Relaxed structures: SbVP2Br2

In SbVP2Br2, every Br atom was replaced by Cl or I. Each began in the structure of SbVP2Br2, and the atoms and the lattice relaxed within its symmetry.

SbVP2Cl2 (P-6m2), held on the lattice of SbVP2Br2, spin-polarized, relaxed in PBE+D3(BJ) (VASP):
{"group": "P-6m2", "cell": {"a": 3.591, "c": 12.376}, "sites": [["Cl", "2g", 0, 0, 0.3375], ["P", "2h", "1/3", "2/3", 0.091], ["Sb", "1d", "1/3", "2/3", 0.5], ["V", "1a", 0, 0, 0]]}
